Crystal record: MgZnZr2O6 (Cm)

MgZnZr2O6 was built from MgGeO3 (Cm; itself made from Ga2O3 by substitution) by replacing 50% of the Mg by Zn in an ordered pattern, then replacing Ge by Zr.

How was it computed?
r2SCAN: meta-GGA DFT (VASP), gave the structure
HSE06@PBE: hybrid DFT (GPAW), at the r2SCAN geometry
PBEsol: plane-wave DFT (VASP), relaxed for itself

Computing times, on virtual CPUs of a shared server
Method | k-points | One run
r2SCAN (VASP) | 10×5×10 | not given
r2SCAN (GPAW) | 10×5×10 | 21 min on 8 CPUs
PBEsol (VASP) | 10×5×10 | not given
rSCAN (VASP) | 10×5×10 | not given
HSE06@PBE (GPAW) | 5×2×5 | 6.9 min on 6 CPUs
One run is the wall time to compute the 10-atom cell from scratch, at fixed geometry with those k-points, plus any analysis of its bands, orbitals and charges, which differs between methods.

An atom moved by 1.0 Å as the cell relaxed, so its bonds may not be those that it was built with. The cell's proportions changed by 42% as it relaxed.

Where are the atoms?
The crystal is monoclinic (Cm). Its primitive cell in POSCAR format:
MgZnZr2O6
1.0
0 3.2111 0
0.8111 0 -5.2831
-6.3842 -1.6056 -0.6892
O Zn Mg Zr
6 1 1 2
Direct
0.5259 0.3712 0.0518
0.4705 0.8699 0.9411
0.1889 0.5134 0.3778
0.8536 0.4398 0.7071
0.8053 0.9711 0.6106
0.1242 0.0431 0.2485
0.3246 0.7044 0.6492
0.0557 0.6835 0.1113
0.6968 0.2493 0.3936
0.9545 0.1543 0.9091

What does the calculation predict?
Property | r2SCAN | HSE06@PBE | PBEsol
Band gap (eV) | 3.22 | 4.83 | 2.71
Formation energy (eV/atom) | −3.086 | n/a | −2.879
Volume per atom (Å³) | 11.01 | n/a | 10.92

In r2SCAN the gap is nearly direct; the valence edge is mainly O p and Zn d; the conduction edge is mainly Zr d.

What is known of its stability?
At 0 K, the machine-learned potential MACE-MPA-0 finds it unstable against strain.